Computed properties of TaNbCo8Cu2 (P-4m2)

TaNbCo8Cu2 was modelled from NbCo4Cu (F-43m) by making a 1 + 1 superlattice of Nb and Ta (001) planes.

Method
We optimised the atoms and lattice with plane-wave r2SCAN in VASP, keeping the symmetry. For comparison we relaxed it with PBEsol (VASP) and the machine-learned potential MACE-MPA-0.

Computing times, on virtual CPUs of a shared AMD EPYC server
Method | k-points | One run
r2SCAN (VASP) | 7×7×5 | not given
PBEsol (VASP) | 7×7×5 | not given
OFR2 (VASP) | 7×7×5 | not given
MACE-MPA-0 | n/a | under 1 s on 1 CPU
PBEsol+DMFT (w2dynamics) | 8×8×6 | 14 min on 16 CPUs
One run is the wall time to compute the 12-atom cell from scratch, at fixed geometry with those k-points, plus any analysis of its bands, orbitals and charges, which differs between methods. DMFT's k-points and times are for primitive cells, which can have fewer atoms, and one run covers its bands and all the iterations of its loop.

r2SCAN tends to overstate a metal's moments. Optical values are for the mean permittivity over polarisations, from direct transitions, broadened by 0.1 eV or more, and lack excitons, local fields and phonons. They have a k-mesh of their own (10×10×8), which can leave them a few per cent off. Free electrons have Gaussian fillings of 0.2 eV here, and an assumed damping of 0.1 eV. In tests on known metals, the reflectance of orange or red light was typically 5 points off, but up to 30 in coloured ones such as copper and gold. Bulk TaNbCo8Cu2 (1 + 1 superlattice) was computed with parallel spins. At its relaxed geometry under PBEsol, one antiparallel start ends within 15 meV per magnetic atom, so the true order is left open. That test may not hold for r2SCAN, which finds much larger moments. The k-mesh alone can make changes of about 3% in the density of states, so its trend here is hardly resolved.

Structure
The crystal is tetragonal (P-4m2). Its primitive cell in extended XYZ format, in Å:
12
Lattice="4.6829 0 0 0 4.6829 0 0 0 6.6138" pbc="T T T"
Co 0 3.515 2.473
Co 2.341 1.166 5.792
Co 3.517 2.341 0.821
Co 1.168 0 4.141
Co 0 1.168 2.473
Co 2.341 3.517 5.792
Co 1.166 2.341 0.821
Co 3.515 0 4.141
Cu 2.341 0 1.649
Cu 0 2.341 4.965
Ta 0 0 0
Nb 2.341 2.341 3.307

Properties
Property | r2SCAN | PBEsol | MACE-MPA-0
Formation energy (eV/atom) | −0.012 | −0.088 | −0.058
Spin moment per atom (μB) | 0.91 | 0.38 | n/a
Volume per atom (Å³) | 12.09 | 11.48 | 12.11
Reflectance at 589 nm (%) | 58.9 | 60.4 | n/a

It has no band gap in r2SCAN, and the states at the Fermi level are mainly Co d. SCAN in the program GPAW has no result, as it didn't converge within the allowed steps. Dynamical mean-field theory (PBEsol+DMFT in w2dynamics; U = 7.3 eV and J = 0.88 eV on Co d; U = 3 eV and J = 0.48 eV on Nb d) describes the paramagnet at 600 K. Such results depend on U and J. The paramagnet is a Fermi liquid. It has a mass enhancement of 1.7 and no large unscreened d moment.

Stability
At 0 K, MACE-MPA-0 finds no imaginary vibration in a supercell of 48 atoms.